Relaxed structures: Nb2AlC

In Nb2AlC, one Al atom in 8 was replaced by Ni or Hg. All runs used one cell of 32 atoms, in which the atoms and the lattice relaxed.

Ni substituting for Al in Nb2AlC (P63/mmc), 1 in 8, relaxed in r2SCAN (VASP):
{"group": "P-6m2", "cell": {"a": 6.212, "c": 13.861}, "sites": [["Al", "1f", "2/3", "1/3", 0.5], ["Al", "3j", 0.5027, 0.0054, 0], ["Al", "3k", 0.1656, 0.3312, 0.5], ["C", "2h", "1/3", "2/3", 0.2466], ["C", "6n", 0.3336, 0.1668, 0.2485], ["Nb", "2g", 0, 0, 0.3376], ["Nb", "2i", "2/3", "1/3", 0.1613], ["Nb", "6n", 0.0007, 0.5004, 0.3384], ["Nb", "6n", 0.1655, 0.331, 0.1589], ["Ni", "1a", 0, 0, 0]]}

Ni substituting for Al in Nb2AlC (P63/mmc), 1 in 8, relaxed in PBEsol (VASP):
{"group": "P-6m2", "cell": {"a": 6.187, "c": 13.756}, "sites": [["Al", "1f", "2/3", "1/3", 0.5], ["Al", "3j", 0.5026, 0.0053, 0], ["Al", "3k", 0.1657, 0.3314, 0.5], ["C", "2h", "1/3", "2/3", 0.2467], ["C", "6n", 0.3336, 0.1668, 0.2484], ["Nb", "2g", 0, 0, 0.337], ["Nb", "2i", "2/3", "1/3", 0.1616], ["Nb", "6n", 0.0007, 0.5004, 0.3377], ["Nb", "6n", 0.1655, 0.3309, 0.1595], ["Ni", "1a", 0, 0, 0]]}

Hg substituting for Al in Nb2AlC (P63/mmc), 1 in 8, relaxed in r2SCAN (VASP):
{"group": "P-6m2", "cell": {"a": 6.224, "c": 14.025}, "sites": [["Al", "1f", "2/3", "1/3", 0.5], ["Al", "3j", 0.0041, 0.502, 0], ["Al", "3k", 0.1663, 0.3325, 0.5], ["C", "2h", "1/3", "2/3", 0.2518], ["C", "6n", 0.3337, 0.1668, 0.2514], ["Hg", "1a", 0, 0, 0], ["Nb", "2g", 0, 0, 0.3403], ["Nb", "2i", "2/3", "1/3", 0.1623], ["Nb", "6n", 0.1675, 0.335, 0.1642], ["Nb", "6n", 0.5003, 0.0005, 0.3406]]}

Hg substituting for Al in Nb2AlC (P63/mmc), 1 in 8, relaxed in PBEsol (VASP):
{"group": "P-6m2", "cell": {"a": 6.196, "c": 13.927}, "sites": [["Al", "1f", "2/3", "1/3", 0.5], ["Al", "3j", 0.0023, 0.5012, 0], ["Al", "3k", 0.1662, 0.3324, 0.5], ["C", "2h", "1/3", "2/3", 0.2519], ["C", "6n", 0.3337, 0.1668, 0.2515], ["Hg", "1a", 0, 0, 0], ["Nb", "2g", 0, 0, 0.3397], ["Nb", "2i", "2/3", "1/3", 0.1631], ["Nb", "6n", 0.1674, 0.3349, 0.1647], ["Nb", "6n", 0.5002, 0.0005, 0.34]]}
